Relaxed structures: Mg5PdAl

In Mg5PdAl, one Mg atom in 20 (14-fold site) was replaced by Cu, In or Sn. All runs used one cell of 28 atoms, in which the atoms and the lattice relaxed.

Mg5PdAl (P4/mmm), relaxed in PBEsol:
{"group": "P4/mmm", "cell": {"a": 4.494, "c": 7.014}, "sites": [["Al", "1c", 0.5, 0.5, 0], ["Mg", "1a", 0, 0, 0], ["Mg", "4i", 0, 0.5, 0.2893], ["Pd", "1b", 0, 0, 0.5]]}

Mg5PdAl (P4/mmm), relaxed in r2SCAN+rVV10:
{"group": "P4/mmm", "cell": {"a": 4.501, "c": 6.986}, "sites": [["Al", "1c", 0.5, 0.5, 0], ["Mg", "1a", 0, 0, 0], ["Mg", "4i", 0, 0.5, 0.288], ["Pd", "1b", 0, 0, 0.5]]}

Mg5PdAl (P4/mmm), relaxed in HSE06:
{"group": "P4/mmm", "cell": {"a": 4.516, "c": 7.046}, "sites": [["Al", "1c", 0.5, 0.5, 0], ["Mg", "1a", 0, 0, 0], ["Mg", "4i", 0, 0.5, 0.2886], ["Pd", "1b", 0, 0, 0.5]]}

Cu substituting for Mg (14-fold site) in Mg5PdAl (P4/mmm), 1 in 20, relaxed in r2SCAN:
{"group": "I4/mmm", "cell": {"a": 9.026, "c": 13.674}, "sites": [["Al", "8h", 0.2474, 0.2474, 0.5], ["Cu", "2a", 0, 0, 0], ["Mg", "2b", 0, 0, 0.5], ["Mg", "4c", 0, 0.5, 0], ["Mg", "16n", 0, 0.2418, 0.1358], ["Mg", "16n", 0, 0.252, 0.3541], ["Pd", "4d", 0, 0.5, 0.25], ["Pd", "4e", 0, 0, 0.2522]]}

Cu substituting for Mg (14-fold site) in Mg5PdAl (P4/mmm), 1 in 20, relaxed in PBEsol:
{"group": "I4/mmm", "cell": {"a": 8.955, "c": 13.806}, "sites": [["Al", "8h", 0.2495, 0.2495, 0.5], ["Cu", "2a", 0, 0, 0], ["Mg", "2b", 0, 0, 0.5], ["Mg", "4c", 0, 0.5, 0], ["Mg", "16n", 0, 0.2419, 0.138], ["Mg", "16n", 0, 0.2522, 0.3539], ["Pd", "4d", 0, 0.5, 0.25], ["Pd", "4e", 0, 0, 0.2535]]}

Cu substituting for Mg (14-fold site) in Mg5PdAl (P4/mmm), 1 in 20, relaxed in r2SCAN+rVV10:
{"group": "I4/mmm", "cell": {"a": 9.003, "c": 13.651}, "sites": [["Al", "8h", 0.2476, 0.2476, 0.5], ["Cu", "2a", 0, 0, 0], ["Mg", "2b", 0, 0, 0.5], ["Mg", "4c", 0, 0.5, 0], ["Mg", "16n", 0, 0.2419, 0.136], ["Mg", "16n", 0, 0.252, 0.3541], ["Pd", "4d", 0, 0.5, 0.25], ["Pd", "4e", 0, 0, 0.2522]]}

Cu substituting for Mg (14-fold site) in Mg5PdAl (P4/mmm), 1 in 20, relaxed in HSE06:
{"group": "I4/mmm", "cell": {"a": 9.031, "c": 13.813}, "sites": [["Al", "8h", 0.2473, 0.2473, 0.5], ["Cu", "2a", 0, 0, 0], ["Mg", "2b", 0, 0, 0.5], ["Mg", "4c", 0, 0.5, 0], ["Mg", "16n", 0, 0.2428, 0.1367], ["Mg", "16n", 0, 0.2517, 0.3537], ["Pd", "4d", 0, 0.5, 0.25], ["Pd", "4e", 0, 0, 0.2515]]}

In substituting for Mg (14-fold site) in Mg5PdAl (P4/mmm), 1 in 20, relaxed in r2SCAN:
{"group": "I4/mmm", "cell": {"a": 9.014, "c": 14.077}, "sites": [["Al", "8h", 0.2482, 0.2482, 0.5], ["In", "2a", 0, 0, 0], ["Mg", "2b", 0, 0, 0.5], ["Mg", "4c", 0, 0.5, 0], ["Mg", "16n", 0, 0.2493, 0.1447], ["Mg", "16n", 0, 0.251, 0.3559], ["Pd", "4d", 0, 0.5, 0.25], ["Pd", "4e", 0, 0, 0.254]]}

In substituting for Mg (14-fold site) in Mg5PdAl (P4/mmm), 1 in 20, relaxed in PBEsol:
{"group": "I4/mmm", "cell": {"a": 8.98, "c": 14.101}, "sites": [["Al", "8h", 0.2491, 0.2491, 0.5], ["In", "2a", 0, 0, 0], ["Mg", "2b", 0, 0, 0.5], ["Mg", "4c", 0, 0.5, 0], ["Mg", "16n", 0, 0.2489, 0.1457], ["Mg", "16n", 0, 0.2513, 0.3557], ["Pd", "4d", 0, 0.5, 0.25], ["Pd", "4e", 0, 0, 0.2547]]}

In substituting for Mg (14-fold site) in Mg5PdAl (P4/mmm), 1 in 20, relaxed in r2SCAN+rVV10:
{"group": "I4/mmm", "cell": {"a": 8.992, "c": 14.043}, "sites": [["Al", "8h", 0.2483, 0.2483, 0.5], ["In", "2a", 0, 0, 0], ["Mg", "2b", 0, 0, 0.5], ["Mg", "4c", 0, 0.5, 0], ["Mg", "16n", 0, 0.2493, 0.1447], ["Mg", "16n", 0, 0.251, 0.3559], ["Pd", "4d", 0, 0.5, 0.25], ["Pd", "4e", 0, 0, 0.2537]]}

In substituting for Mg (14-fold site) in Mg5PdAl (P4/mmm), 1 in 20, relaxed in HSE06:
{"group": "I4/mmm", "cell": {"a": 9.03, "c": 14.154}, "sites": [["Al", "8h", 0.2488, 0.2488, 0.5], ["In", "2a", 0, 0, 0], ["Mg", "2b", 0, 0, 0.5], ["Mg", "4c", 0, 0.5, 0], ["Mg", "16n", 0, 0.2494, 0.1453], ["Mg", "16n", 0, 0.2511, 0.3559], ["Pd", "4d", 0, 0.5, 0.25], ["Pd", "4e", 0, 0, 0.2543]]}

Sn substituting for Mg (14-fold site) in Mg5PdAl (P4/mmm), 1 in 20, relaxed in r2SCAN:
{"group": "I4/mmm", "cell": {"a": 9.002, "c": 14.157}, "sites": [["Al", "8h", 0.2485, 0.2485, 0.5], ["Mg", "2b", 0, 0, 0.5], ["Mg", "4c", 0, 0.5, 0], ["Mg", "16n", 0, 0.249, 0.146], ["Mg", "16n", 0, 0.2516, 0.3564], ["Pd", "4d", 0, 0.5, 0.25], ["Pd", "4e", 0, 0, 0.2565], ["Sn", "2a", 0, 0, 0]]}

Sn substituting for Mg (14-fold site) in Mg5PdAl (P4/mmm), 1 in 20, relaxed in PBEsol:
{"group": "I4/mmm", "cell": {"a": 8.967, "c": 14.185}, "sites": [["Al", "8h", 0.2493, 0.2493, 0.5], ["Mg", "2b", 0, 0, 0.5], ["Mg", "4c", 0, 0.5, 0], ["Mg", "16n", 0, 0.249, 0.1468], ["Mg", "16n", 0, 0.2517, 0.3561], ["Pd", "4d", 0, 0.5, 0.25], ["Pd", "4e", 0, 0, 0.2564], ["Sn", "2a", 0, 0, 0]]}

Sn substituting for Mg (14-fold site) in Mg5PdAl (P4/mmm), 1 in 20, relaxed in r2SCAN+rVV10:
{"group": "I4/mmm", "cell": {"a": 8.981, "c": 14.126}, "sites": [["Al", "8h", 0.2485, 0.2485, 0.5], ["Mg", "2b", 0, 0, 0.5], ["Mg", "4c", 0, 0.5, 0], ["Mg", "16n", 0, 0.249, 0.146], ["Mg", "16n", 0, 0.2516, 0.3563], ["Pd", "4d", 0, 0.5, 0.25], ["Pd", "4e", 0, 0, 0.2563], ["Sn", "2a", 0, 0, 0]]}

Sn substituting for Mg (14-fold site) in Mg5PdAl (P4/mmm), 1 in 20, relaxed in HSE06:
{"group": "I4/mmm", "cell": {"a": 9.008, "c": 14.265}, "sites": [["Al", "8h", 0.2494, 0.2494, 0.5], ["Mg", "2b", 0, 0, 0.5], ["Mg", "4c", 0, 0.5, 0], ["Mg", "16n", 0, 0.2489, 0.1469], ["Mg", "16n", 0, 0.2519, 0.3564], ["Pd", "4d", 0, 0.5, 0.25], ["Pd", "4e", 0, 0, 0.2572], ["Sn", "2a", 0, 0, 0]]}
